Computed properties of BaIn4P2 (C2/m)

BaIn4P2 was modelled from BaIn4Bi2 (C2/m) by replacing Bi by P.

r2SCAN: meta-GGA DFT (VASP), gave the structure
PBEsol: plane-wave DFT (VASP), relaxed for itself
PET-OMAD-S: machine-learned potential, relaxed for itself

Computing times, on virtual CPUs of a shared AMD EPYC server
Method | k-points | One run
r2SCAN (VASP) | 10×10×5 | 4.3 min on 16 CPUs
PBEsol (VASP) | 10×10×5 | 3.5 min on 8 CPUs
HSE06 (VASP) | 8×8×4 | 54 min on 16 CPUs
PET-OMAD-S | n/a | under 1 s on 1 CPU
One run is the wall time to compute the 7-atom cell from scratch, at fixed geometry with those k-points, plus any analysis of its bands, orbitals and charges, which differs between methods. HSE06 (VASP) takes its exact exchange from every second k-point along each axis.

An atom moved by 1.0 Å as the cell relaxed, so its bonds may not be those that it was built with. The cell's proportions changed by 35% as it relaxed. A machine-learned potential finds that this structure, once disturbed, distorts and gains at least 32 meV per atom. The formation energy's elemental references include orthorhombic P. The density of states is a broadened average over interpolated bands, and can be 20% or more from the value at the Fermi level itself.

Property | Method and value
Formation energy (eV/atom) | r2SCAN gives −0.342, PBEsol gives −0.273, PET-OMAD-S gives −0.271
Volume per atom (Å³) | r2SCAN gives 26.98, PBEsol gives 25.74, PET-OMAD-S gives 25.77
Density of states at E_F (states/eV per atom) | r2SCAN gives 0.37, PBEsol gives 0.40

It has no band gap in r2SCAN, and the states at the Fermi level are mainly In p, In s and P p. It has none in HSE06 either.

At 0 K, PET-OMAD-S finds almost no stiffness against one strain.

The crystal is monoclinic (C2/m). Its primitive cell in POSCAR format:
BaIn4P2
1.0
5.8006 -1.9511 -0.7318
5.8006 1.9511 -0.7318
-2.9929 0 8.7209
In Ba P
4 1 2
Direct
0.102 0.102 0.4243
0.898 0.898 0.5757
0.3513 0.3513 0.2327
0.6487 0.6487 0.7673
0 0 0
0.2988 0.2988 0.7136
0.7012 0.7012 0.2864